Relaxed structures: ScNbAs2Cl2

In ScNbAs2Cl2, every As atom was replaced by P or Sb. Each began in the structure of ScNbAs2Cl2, and the atoms and the lattice relaxed within its symmetry.

ScNbSb2Cl2 (P-6m2), held on the lattice of ScNbAs2Cl2, relaxed in PBE+D3(BJ) (VASP):
{"group": "P-6m2", "cell": {"a": 3.142, "c": 13.942}, "sites": [["Cl", "2h", "1/3", "2/3", 0.1246], ["Nb", "1a", 0, 0, 0], ["Sb", "2g", 0, 0, 0.3308], ["Sc", "1d", "1/3", "2/3", 0.5]]}
